Relaxed structures: NiSb2

One point defect at a time was put into NiSb2: Sb vacancy; B interstitial. The perfect cell has 24 atoms. Its lattice was held, and the atoms relaxed.

NiSb2 (Pa-3), relaxed in PBEsol:
{"group": "Pa-3", "cell": {"a": 6.215}, "sites": [["Ni", "4a", 0, 0, 0], ["Sb", "8c", 0.1326, 0.6326, 0.8674]]}

A neutral Sb vacancy in NiSb2 (Pa-3), 24-atom cell, relaxed in r2SCAN:
{"group": "R3", "cell": {"a": 8.871, "c": 21.73}, "sites": [["Ni", "3a", 0, 0, 0.4988], ["Ni", "3a", 0, 0, 0.9983], ["Ni", "9b", 0.1675, 0.337, 0.3339], ["Ni", "9b", 0.1677, 0.8209, 0.8336], ["Sb", "3a", 0, 0, 0.1857], ["Sb", "3a", 0, 0, 0.3176], ["Sb", "3a", 0, 0, 0.6856], ["Sb", "9b", 0.0007, 0.7548, 0.0614], ["Sb", "9b", 0.008, 0.2495, 0.9351], ["Sb", "9b", 0.0181, 0.2669, 0.4401], ["Sb", "9b", 0.0938, 0.6777, 0.2284]]}

A neutral Sb vacancy in NiSb2 (Pa-3), 24-atom cell, relaxed in PBEsol:
{"group": "R3", "cell": {"a": 8.789, "c": 21.53}, "sites": [["Ni", "3a", 0, 0, 0.4983], ["Ni", "3a", 0, 0, 0.9982], ["Ni", "9b", 0.165, 0.8215, 0.8331], ["Ni", "9b", 0.1667, 0.3364, 0.3337], ["Sb", "3a", 0, 0, 0.1846], ["Sb", "3a", 0, 0, 0.3184], ["Sb", "3a", 0, 0, 0.6887], ["Sb", "9b", 0.0103, 0.2512, 0.9354], ["Sb", "9b", 0.0214, 0.2689, 0.4407], ["Sb", "9b", 0.0875, 0.6671, 0.7274], ["Sb", "9b", 0.0955, 0.6801, 0.2282]]}

A neutral B interstitial in NiSb2 (Pa-3), 24-atom cell, relaxed in r2SCAN:
25
Lattice="6.273 0 6.273 0 6.273 6.273 -6.273 0 6.273" pbc="T T T"
Ni -0.01 0.005 0.027
Sb -0.887 0.803 3.931
Sb 2.299 0.821 5.449
Sb -3.993 0.85 5.456
Sb 0.922 4.031 5.557
Ni -3.113 3.136 6.259
Ni 3.178 3.081 6.355
Sb -0.823 2.306 7.031
Sb -3.943 2.253 8.505
Sb 2.333 2.267 8.631
Sb 0.812 5.431 8.616
Ni 0.013 3.098 9.364
Ni -6.196 3.178 9.401
Ni -3.249 6.115 9.447
Ni 3.119 6.265 9.419
B -4.397 4.215 9.73
Sb 4.002 3.957 10.244
Sb -0.867 0.828 10.286
Sb -2.177 3.938 10.372
Sb 0.869 3.956 11.701
Ni -0.034 6.271 12.469
Sb -0.769 2.305 13.384
Sb -2.362 5.434 13.353
Sb 3.949 5.439 13.362
Sb 0.664 5.616 14.734

A neutral B interstitial in NiSb2 (Pa-3), 24-atom cell, relaxed in PBEsol:
25
Lattice="6.2151 0 6.2151 0 6.2151 6.2151 -6.2151 0 6.2151" pbc="T T T"
Ni -0.013 0.001 0.03
Sb -0.898 0.826 3.89
Sb -3.976 0.847 5.385
Sb 2.257 0.825 5.386
Sb 0.906 3.986 5.502
Ni -3.083 3.102 6.196
Ni 3.146 3.046 6.297
Sb -0.834 2.263 6.991
Sb -3.909 2.211 8.411
Sb 2.31 2.233 8.545
Sb 0.81 5.373 8.53
Ni 0.02 3.067 9.277
Ni -6.12 3.162 9.322
Ni 3.089 6.207 9.33
Ni -3.227 6.044 9.355
B -4.32 4.181 9.628
Sb -0.877 0.841 10.211
Sb 3.985 3.941 10.161
Sb -2.118 3.92 10.305
Sb 0.883 3.932 11.58
Ni -0.046 6.209 12.338
Sb -2.34 5.373 13.24
Sb -0.769 2.278 13.276
Sb 3.92 5.376 13.25
Sb 0.645 5.565 14.585
